Relaxed structures: Ag3Rh3Ir6Al4

Hydrostatic pressure was applied to Ag3Rh3Ir6Al4. The atoms and the lattice relaxed at each pressure.

Ag3Rh3Ir6Al4 (Cm), relaxed in r2SCAN:
{"group": "Cm", "cell": {"a": 10.77, "b": 8.021, "c": 7.249, "beta": 131.98}, "sites": [["Ag", "2a", 0.3682, 0.5, 0.8549], ["Ag", "2a", 0.3748, 0, 0.3839], ["Ag", "2a", 0.3759, 0.5, 0.386], ["Al", "2a", 0.0972, 0.5, 0.343], ["Al", "2a", 0.1073, 0, 0.3573], ["Al", "4b", 0.4135, 0.2469, 0.6673], ["Ir", "2a", 0.1214, 0.5, 0.8828], ["Ir", "2a", 0.1327, 0, 0.8804], ["Ir", "4b", 0.1318, 0.2514, 0.1718], ["Ir", "4b", 0.3442, 0.2504, 0.0892], ["Rh", "2a", 0.3704, 0, 0.873], ["Rh", "4b", 0.1364, 0.2475, 0.5911]]}

Ag3Rh3Ir6Al4 (Cm), at 2 GPa, relaxed in r2SCAN:
{"group": "Cm", "cell": {"a": 10.74, "b": 7.994, "c": 7.223, "beta": 131.95}, "sites": [["Ag", "2a", 0.3684, 0.5, 0.8546], ["Ag", "2a", 0.3746, 0, 0.3838], ["Ag", "2a", 0.3756, 0.5, 0.3862], ["Al", "2a", 0.0972, 0.5, 0.3432], ["Al", "2a", 0.1071, 0, 0.3576], ["Al", "4b", 0.4131, 0.2468, 0.6666], ["Ir", "2a", 0.1217, 0.5, 0.8823], ["Ir", "2a", 0.1327, 0, 0.8803], ["Ir", "4b", 0.1319, 0.2512, 0.1717], ["Ir", "4b", 0.3448, 0.2505, 0.09], ["Rh", "2a", 0.3704, 0, 0.8723], ["Rh", "4b", 0.1364, 0.2478, 0.5915]]}

Ag3Rh3Ir6Al4 (Cm), at 2 GPa, relaxed in PBEsol:
{"group": "Cm", "cell": {"a": 10.693, "b": 7.966, "c": 7.167, "beta": 131.77}, "sites": [["Ag", "2a", 0.369, 0.5, 0.8551], ["Ag", "2a", 0.373, 0, 0.383], ["Ag", "2a", 0.3746, 0.5, 0.3855], ["Al", "2a", 0.0978, 0.5, 0.3463], ["Al", "2a", 0.1062, 0, 0.3574], ["Al", "4b", 0.4123, 0.2471, 0.6646], ["Ir", "2a", 0.1227, 0.5, 0.8815], ["Ir", "2a", 0.1332, 0, 0.8802], ["Ir", "4b", 0.1309, 0.2517, 0.1686], ["Ir", "4b", 0.3461, 0.2505, 0.0916], ["Rh", "2a", 0.3721, 0, 0.8737], ["Rh", "4b", 0.1364, 0.2478, 0.5938]]}

Ag3Rh3Ir6Al4 (Cm), at 4 GPa, relaxed in r2SCAN:
{"group": "Cm", "cell": {"a": 10.713, "b": 7.97, "c": 7.198, "beta": 131.92}, "sites": [["Ag", "2a", 0.3685, 0.5, 0.8544], ["Ag", "2a", 0.3744, 0, 0.3838], ["Ag", "2a", 0.3754, 0.5, 0.3864], ["Al", "2a", 0.0972, 0.5, 0.3435], ["Al", "2a", 0.107, 0, 0.3578], ["Al", "4b", 0.4127, 0.2468, 0.6661], ["Ir", "2a", 0.1219, 0.5, 0.8819], ["Ir", "2a", 0.1327, 0, 0.8803], ["Ir", "4b", 0.1319, 0.2511, 0.1715], ["Ir", "4b", 0.3454, 0.2507, 0.0907], ["Rh", "2a", 0.3704, 0, 0.8717], ["Rh", "4b", 0.1363, 0.248, 0.592]]}

Ag3Rh3Ir6Al4 (Cm), at 4 GPa, relaxed in PBEsol:
{"group": "Cm", "cell": {"a": 10.667, "b": 7.942, "c": 7.144, "beta": 131.75}, "sites": [["Ag", "2a", 0.3692, 0.5, 0.8549], ["Ag", "2a", 0.3729, 0, 0.383], ["Ag", "2a", 0.3744, 0.5, 0.3856], ["Al", "2a", 0.0978, 0.5, 0.3465], ["Al", "2a", 0.1062, 0, 0.3577], ["Al", "4b", 0.4119, 0.2472, 0.6641], ["Ir", "2a", 0.1228, 0.5, 0.8812], ["Ir", "2a", 0.1331, 0, 0.8802], ["Ir", "4b", 0.1309, 0.2516, 0.1685], ["Ir", "4b", 0.3466, 0.2507, 0.0922], ["Rh", "2a", 0.3721, 0, 0.8731], ["Rh", "4b", 0.1363, 0.248, 0.5941]]}

Ag3Rh3Ir6Al4 (Cm), at 6 GPa, relaxed in r2SCAN:
{"group": "Cm", "cell": {"a": 10.687, "b": 7.946, "c": 7.173, "beta": 131.89}, "sites": [["Ag", "2a", 0.3687, 0.5, 0.8541], ["Ag", "2a", 0.3742, 0, 0.3837], ["Ag", "2a", 0.3751, 0.5, 0.3865], ["Al", "2a", 0.0972, 0.5, 0.3438], ["Al", "2a", 0.1068, 0, 0.358], ["Al", "4b", 0.4124, 0.2468, 0.6655], ["Ir", "2a", 0.1221, 0.5, 0.8815], ["Ir", "2a", 0.1327, 0, 0.8802], ["Ir", "4b", 0.1319, 0.251, 0.1713], ["Ir", "4b", 0.3459, 0.2508, 0.0913], ["Rh", "2a", 0.3704, 0, 0.8712], ["Rh", "4b", 0.1362, 0.2482, 0.5923]]}

Ag3Rh3Ir6Al4 (Cm), at 6 GPa, relaxed in PBEsol:
{"group": "Cm", "cell": {"a": 10.642, "b": 7.919, "c": 7.123, "beta": 131.73}, "sites": [["Ag", "2a", 0.3693, 0.5, 0.8547], ["Ag", "2a", 0.3728, 0, 0.383], ["Ag", "2a", 0.3742, 0.5, 0.3858], ["Al", "2a", 0.0979, 0.5, 0.3467], ["Al", "2a", 0.1061, 0, 0.3579], ["Al", "4b", 0.4116, 0.2472, 0.6636], ["Ir", "2a", 0.123, 0.5, 0.8809], ["Ir", "2a", 0.1331, 0, 0.8801], ["Ir", "4b", 0.1309, 0.2515, 0.1684], ["Ir", "4b", 0.347, 0.2508, 0.0928], ["Rh", "2a", 0.3721, 0, 0.8726], ["Rh", "4b", 0.1362, 0.2481, 0.5944]]}

Ag3Rh3Ir6Al4 (Cm), at 8 GPa, relaxed in r2SCAN:
{"group": "Cm", "cell": {"a": 10.664, "b": 7.926, "c": 7.147, "beta": 131.84}, "sites": [["Ag", "2a", 0.3688, 0.5, 0.8536], ["Ag", "2a", 0.3738, 0, 0.3838], ["Ag", "2a", 0.3749, 0.5, 0.3867], ["Al", "2a", 0.097, 0.5, 0.344], ["Al", "2a", 0.1065, 0, 0.3579], ["Al", "4b", 0.4121, 0.2468, 0.6651], ["Ir", "2a", 0.1223, 0.5, 0.8811], ["Ir", "2a", 0.1328, 0, 0.8803], ["Ir", "4b", 0.1318, 0.2511, 0.171], ["Ir", "4b", 0.3465, 0.251, 0.0921], ["Rh", "2a", 0.3705, 0, 0.8706], ["Rh", "4b", 0.1363, 0.2484, 0.5928]]}

Ag3Rh3Ir6Al4 (Cm), at 8 GPa, relaxed in PBEsol:
{"group": "Cm", "cell": {"a": 10.618, "b": 7.897, "c": 7.102, "beta": 131.71}, "sites": [["Ag", "2a", 0.3694, 0.5, 0.8545], ["Ag", "2a", 0.3727, 0, 0.3831], ["Ag", "2a", 0.3741, 0.5, 0.3859], ["Al", "2a", 0.0979, 0.5, 0.3469], ["Al", "2a", 0.1061, 0, 0.3581], ["Al", "4b", 0.4113, 0.2472, 0.6631], ["Ir", "2a", 0.1231, 0.5, 0.8806], ["Ir", "2a", 0.1331, 0, 0.88], ["Ir", "4b", 0.1309, 0.2515, 0.1683], ["Ir", "4b", 0.3475, 0.2509, 0.0934], ["Rh", "2a", 0.3721, 0, 0.8721], ["Rh", "4b", 0.1362, 0.2483, 0.5946]]}
